Relaxed structures: Pd4Ag5

In Pd4Ag5, one Ag atom in 15 (next to 6 Ag and 6 Pd) was replaced by Mg or Cd. All runs used one cell of 27 atoms, in which the atoms and the lattice relaxed.

Pd4Ag5 (I4/mmm), relaxed in HSE06:
{"group": "I4/mmm", "cell": {"a": 8.544, "c": 4.038}, "sites": [["Ag", "2a", 0, 0, 0], ["Ag", "8i", 0, 0.3299, 0], ["Pd", "8h", 0.167, 0.167, 0.5]]}

Pd4Ag5 (I4/mmm), relaxed in HISS:
{"group": "I4/mmm", "cell": {"a": 8.559, "c": 4.031}, "sites": [["Ag", "2a", 0, 0, 0], ["Ag", "8i", 0, 0.3299, 0], ["Pd", "8h", 0.167, 0.167, 0.5]]}

Mg substituting for Ag (next to 6 Ag and 6 Pd) in Pd4Ag5 (I4/mmm), 1 in 15, relaxed in r2SCAN:
{"group": "Imm2", "cell": {"a": 8.497, "b": 12.02, "c": 8.52}, "sites": [["Ag", "2a", 0, 0, 0.0044], ["Ag", "2a", 0, 0, 0.3338], ["Ag", "4c", 0.17, 0.5, 0.4993], ["Ag", "4d", 0, 0.3333, 0.9992], ["Ag", "4d", 0, 0.3334, 0.6692], ["Ag", "4d", 0, 0.3348, 0.3287], ["Ag", "8e", 0.1689, 0.1673, 0.4993], ["Mg", "2a", 0, 0, 0.6821], ["Pd", "4c", 0.1676, 0.5, 0.8329], ["Pd", "4c", 0.1713, 0.5, 0.1643], ["Pd", "8e", 0.1653, 0.165, 0.8315], ["Pd", "8e", 0.1668, 0.1672, 0.1673]]}

Mg substituting for Ag (next to 6 Ag and 6 Pd) in Pd4Ag5 (I4/mmm), 1 in 15, relaxed in PBEsol:
{"group": "Imm2", "cell": {"a": 8.412, "b": 11.913, "c": 8.425}, "sites": [["Ag", "2a", 0, 0, 0.0031], ["Ag", "2a", 0, 0, 0.3333], ["Ag", "4c", 0.1696, 0.5, 0.4994], ["Ag", "4d", 0, 0.3332, 0.9994], ["Ag", "4d", 0, 0.3333, 0.669], ["Ag", "4d", 0, 0.3343, 0.3295], ["Ag", "8e", 0.1688, 0.1672, 0.4995], ["Mg", "2a", 0, 0, 0.6788], ["Pd", "4c", 0.1674, 0.5, 0.8331], ["Pd", "4c", 0.1699, 0.5, 0.1649], ["Pd", "8e", 0.1658, 0.1655, 0.832], ["Pd", "8e", 0.1668, 0.167, 0.1671]]}

Mg substituting for Ag (next to 6 Ag and 6 Pd) in Pd4Ag5 (I4/mmm), 1 in 15, relaxed in HSE06:
{"group": "Imm2", "cell": {"a": 8.542, "b": 12.057, "c": 8.574}, "sites": [["Ag", "2a", 0, 0, 0.0055], ["Ag", "2a", 0, 0, 0.3337], ["Ag", "4c", 0.1704, 0.5, 0.4993], ["Ag", "4d", 0, 0.3332, 0.999], ["Ag", "4d", 0, 0.3334, 0.6696], ["Ag", "4d", 0, 0.335, 0.328], ["Ag", "8e", 0.1693, 0.1675, 0.4991], ["Mg", "2a", 0, 0, 0.685], ["Pd", "4c", 0.1677, 0.5, 0.8327], ["Pd", "4c", 0.1718, 0.5, 0.1639], ["Pd", "8e", 0.1651, 0.1645, 0.8312], ["Pd", "8e", 0.1669, 0.1673, 0.1674]]}

Cd substituting for Ag (next to 6 Ag and 6 Pd) in Pd4Ag5 (I4/mmm), 1 in 15, relaxed in r2SCAN:
{"group": "Imm2", "cell": {"a": 8.514, "b": 12.043, "c": 8.533}, "sites": [["Ag", "2a", 0, 0, 0.0045], ["Ag", "2a", 0, 0, 0.3316], ["Ag", "4c", 0.1697, 0.5, 0.4996], ["Ag", "4d", 0, 0.3332, 0.9996], ["Ag", "4d", 0, 0.3336, 0.6694], ["Ag", "4d", 0, 0.3341, 0.3293], ["Ag", "8e", 0.17, 0.1677, 0.499], ["Cd", "2a", 0, 0, 0.6754], ["Pd", "4c", 0.1672, 0.5, 0.8327], ["Pd", "4c", 0.168, 0.5, 0.1651], ["Pd", "8e", 0.1667, 0.1664, 0.8329], ["Pd", "8e", 0.1668, 0.1669, 0.1673]]}

Cd substituting for Ag (next to 6 Ag and 6 Pd) in Pd4Ag5 (I4/mmm), 1 in 15, relaxed in PBEsol:
{"group": "Imm2", "cell": {"a": 8.425, "b": 11.931, "c": 8.438}, "sites": [["Ag", "2a", 0, 0, 0.0036], ["Ag", "2a", 0, 0, 0.3315], ["Ag", "4c", 0.1693, 0.5, 0.4996], ["Ag", "4d", 0, 0.3332, 0.9997], ["Ag", "4d", 0, 0.3335, 0.6691], ["Ag", "4d", 0, 0.3339, 0.3299], ["Ag", "8e", 0.1697, 0.1676, 0.4992], ["Cd", "2a", 0, 0, 0.6736], ["Pd", "4c", 0.1671, 0.5, 0.8328], ["Pd", "4c", 0.1673, 0.5, 0.1654], ["Pd", "8e", 0.1667, 0.1668, 0.1672], ["Pd", "8e", 0.1669, 0.1666, 0.8332]]}

Cd substituting for Ag (next to 6 Ag and 6 Pd) in Pd4Ag5 (I4/mmm), 1 in 15, relaxed in HSE06:
{"group": "Imm2", "cell": {"a": 8.56, "b": 12.082, "c": 8.585}, "sites": [["Ag", "2a", 0, 0, 0.005], ["Ag", "2a", 0, 0, 0.3315], ["Ag", "4c", 0.1702, 0.5, 0.4996], ["Ag", "4d", 0, 0.3332, 0.9995], ["Ag", "4d", 0, 0.3336, 0.6699], ["Ag", "4d", 0, 0.3342, 0.3287], ["Ag", "8e", 0.1704, 0.1678, 0.499], ["Cd", "2a", 0, 0, 0.6768], ["Pd", "4c", 0.1674, 0.5, 0.8326], ["Pd", "4c", 0.1685, 0.5, 0.165], ["Pd", "8e", 0.1665, 0.1661, 0.8326], ["Pd", "8e", 0.1668, 0.167, 0.1674]]}

Cd substituting for Ag (next to 6 Ag and 6 Pd) in Pd4Ag5 (I4/mmm), 1 in 15, relaxed in HISS:
{"group": "Imm2", "cell": {"a": 8.567, "b": 12.074, "c": 8.593}, "sites": [["Ag", "2a", 0, 0, 0.0053], ["Ag", "2a", 0, 0, 0.3317], ["Ag", "4c", 0.1702, 0.5, 0.4997], ["Ag", "4d", 0, 0.3332, 0.9994], ["Ag", "4d", 0, 0.3335, 0.6699], ["Ag", "4d", 0, 0.3343, 0.3287], ["Ag", "8e", 0.1703, 0.1678, 0.4989], ["Cd", "2a", 0, 0, 0.6774], ["Pd", "4c", 0.1674, 0.5, 0.8326], ["Pd", "4c", 0.1688, 0.5, 0.1648], ["Pd", "8e", 0.1664, 0.1659, 0.8325], ["Pd", "8e", 0.1668, 0.1671, 0.1674]]}
